Relaxed structures: GeSnO4

In GeSnO4, one O atom in 16 (next to 2 Ge and 1 Sn) was replaced by N, P or Cl. All runs used one cell of 24 atoms, in which the atoms and the lattice relaxed.

N substituting for O (next to 2 Ge and 1 Sn) in GeSnO4 (Cmmm), 1 in 16, spin-polarized, relaxed in PBEsol (VASP):
{"group": "Imm2", "cell": {"a": 6.473, "b": 12.262, "c": 6.59}, "sites": [["Ge", "4d", 0, 0.125, 0.4996], ["Ge", "4d", 0, 0.3734, 0.5006], ["N", "2b", 0, 0.5, 0.3164], ["O", "2a", 0, 0, 0.3177], ["O", "2a", 0, 0, 0.6836], ["O", "2b", 0, 0.5, 0.6859], ["O", "4d", 0, 0.2484, 0.3172], ["O", "4d", 0, 0.2503, 0.6832], ["O", "8e", 0.2074, 0.1248, 0.9992], ["O", "8e", 0.2091, 0.3743, 0.9998], ["Sn", "2a", 0, 0, 0.0018], ["Sn", "2b", 0, 0.5, 0.9953], ["Sn", "4d", 0, 0.2503, 0.0008]]}

P substituting for O (next to 2 Ge and 1 Sn) in GeSnO4 (Cmmm), 1 in 16, spin-polarized, relaxed in PBEsol (VASP):
{"group": "Imm2", "cell": {"a": 6.496, "b": 12.495, "c": 6.819}, "sites": [["Ge", "4d", 0, 0.1222, 0.5002], ["Ge", "4d", 0, 0.3586, 0.4932], ["O", "2a", 0, 0, 0.3139], ["O", "2a", 0, 0, 0.6769], ["O", "2b", 0, 0.5, 0.331], ["O", "4d", 0, 0.244, 0.6775], ["O", "4d", 0, 0.2449, 0.3134], ["O", "8e", 0.2025, 0.1273, 0.9871], ["O", "8e", 0.209, 0.3729, 0.0099], ["P", "2b", 0, 0.5, 0.7008], ["Sn", "2a", 0, 0, 0.9926], ["Sn", "2b", 0, 0.5, 0.0486], ["Sn", "4d", 0, 0.2511, 0.9899]]}

Cl substituting for O (next to 2 Ge and 1 Sn) in GeSnO4 (Cmmm), 1 in 16, relaxed in PBEsol (VASP):
{"group": "Imm2", "cell": {"a": 6.456, "b": 12.554, "c": 6.858}, "sites": [["Cl", "2b", 0, 0.5, 0.7107], ["Ge", "4d", 0, 0.1195, 0.4988], ["Ge", "4d", 0, 0.3537, 0.4785], ["O", "2a", 0, 0, 0.3152], ["O", "2a", 0, 0, 0.6793], ["O", "2b", 0, 0.5, 0.3457], ["O", "4d", 0, 0.2381, 0.3078], ["O", "4d", 0, 0.2469, 0.674], ["O", "8e", 0.2057, 0.3755, 0.0149], ["O", "8e", 0.2083, 0.1278, 0.986], ["Sn", "2a", 0, 0, 0.9962], ["Sn", "2b", 0, 0.5, 0.0603], ["Sn", "4d", 0, 0.2513, 0.9855]]}
